Relaxed structures: Mo2SSeTe2

In Mo2SSeTe2, every Mo atom was replaced by Ti, Zr, Re or Pt. Each began in the structure of Mo2SSeTe2, and the atoms and the lattice relaxed within its symmetry.

Mo2SSeTe2 (R3m), relaxed in rVV10:
{"group": "R3m", "cell": {"a": 3.444, "c": 40.049}, "sites": [["Mo", "3a", 0, 0, 0.3384], ["Mo", "3a", 0, 0, 0.8344], ["S", "3a", 0, 0, 0.7083], ["Se", "3a", 0, 0, 0.2085], ["Te", "3a", 0, 0, 0.1202], ["Te", "3a", 0, 0, 0.6239]]}

Ti2SSeTe2 (R3m), relaxed in rVV10:
{"group": "R3m", "cell": {"a": 3.621, "c": 39.199}, "sites": [["S", "3a", 0, 0, 0.2942], ["Se", "3a", 0, 0, 0.7923], ["Te", "3a", 0, 0, 0.3767], ["Te", "3a", 0, 0, 0.8795], ["Ti", "3a", 0, 0, 0.1637], ["Ti", "3a", 0, 0, 0.66]]}

Re2SSeTe2 (R3m), spin-polarized, unstable to distortion according to a learned potential, relaxed in rVV10:
{"group": "R3m", "cell": {"a": 3.52, "c": 38.644}, "sites": [["Re", "3a", 0, 0, 0.1658], ["Re", "3a", 0, 0, 0.6603], ["S", "3a", 0, 0, 0.2924], ["Se", "3a", 0, 0, 0.7924], ["Te", "3a", 0, 0, 0.3755], ["Te", "3a", 0, 0, 0.8798]]}

Pt2SSeTe2 (R3m), unstable to distortion according to a learned potential, relaxed in rVV10:
{"group": "R3m", "cell": {"a": 3.846, "c": 33.361}, "sites": [["Pt", "3a", 0, 0, 0.1676], ["Pt", "3a", 0, 0, 0.6637], ["S", "3a", 0, 0, 0.2884], ["Se", "3a", 0, 0, 0.7894], ["Te", "3a", 0, 0, 0.376], ["Te", "3a", 0, 0, 0.8813]]}

Ti2SSeTe2 (R3m), held on the lattice of Mo2SSeTe2, relaxed in rVV10:
{"group": "R3m", "cell": {"a": 3.444, "c": 40.048}, "sites": [["S", "3a", 0, 0, 0.2931], ["Se", "3a", 0, 0, 0.7915], ["Te", "3a", 0, 0, 0.377], ["Te", "3a", 0, 0, 0.8805], ["Ti", "3a", 0, 0, 0.1639], ["Ti", "3a", 0, 0, 0.6603]]}
